Crystal record: Hf3P (I-4)

The starting structure is a calculated one from the Alexandria database (agm003296650).

Method
The geometry is from r2SCAN (our DFT code, 500 eV cutoff) under symmetry constraints. Values from PBEsol (our DFT code) and the machine-learned potential PET-OMat-S follow a separate relaxation.

Computing times, on virtual CPUs of a shared AMD EPYC server
Method | k-points | One run
r2SCAN (our DFT code) | 7×7×7 | 2.3 min on 4 CPUs
r2SCAN (VASP) | 7×7×7 | not given
PBEsol (our DFT code) | 7×7×7 | 3 min on 2 CPUs
OFR2 (VASP) | 7×7×7 | not given
r2SCAN+SOC (our DFT code) | 7×7×7 | 3.8 min on 12 CPUs
HSE06 (our DFT code) | 7×7×7 | 2.9 min on 16 CPUs
HSE12 (our DFT code) | 7×7×7 | 4.5 min on 16 CPUs
PET-OMat-S | n/a | under 1 s on 1 CPU
One run is the wall time to compute the 16-atom cell from scratch, at fixed geometry with those k-points, plus any analysis of its bands, orbitals and charges, which differs between methods.

The formation energy's elemental references include orthorhombic P. The density of states is a broadened average over interpolated bands, and can be 20% or more from the value at the Fermi level itself. The k-mesh alone can make changes of about 3% in the density of states, so its trend here is hardly resolved.

Structure
The crystal is tetragonal (I-4). Its primitive cell in POSCAR format:
Hf3P
1.0
-5.3626 5.3626 2.638
5.3626 -5.3626 2.638
5.3626 5.3626 -2.638
P Hf
4 12
Direct
0.3196 0.4844 0.246
0.9263 0.6804 0.1648
0.2384 0.0737 0.754
0.5156 0.7616 0.8352
0.8006 0.9113 0.1652
0.3646 0.1994 0.1107
0.7461 0.6354 0.8348
0.0887 0.2539 0.8893
0.0659 0.5892 0.6924
0.6265 0.9341 0.5233
0.8968 0.3735 0.3076
0.4108 0.1032 0.4767
0.6737 0.2087 0.8964
0.2227 0.3263 0.535
0.3123 0.7773 0.1036
0.7913 0.6877 0.465

Stability
At 0 K, PBEsol finds no imaginary vibration at the zone centre.

Properties
Formation energy (eV/atom): r2SCAN gives −0.847, PBEsol gives −0.844, PET-OMat-S gives −0.779
Bulk modulus (GPa): PBEsol gives 146, PET-OMat-S gives 136
Density of states within 0.4 eV of E_F (states/eV per atom): r2SCAN gives 0.60, PBEsol gives 0.70
Shear modulus (GPa): PBEsol gives 81, PET-OMat-S gives 73

The hybrid HSE12 in our DFT code disagrees on the density of states within 0.4 eV of E_F, giving 0.37 states/eV per atom.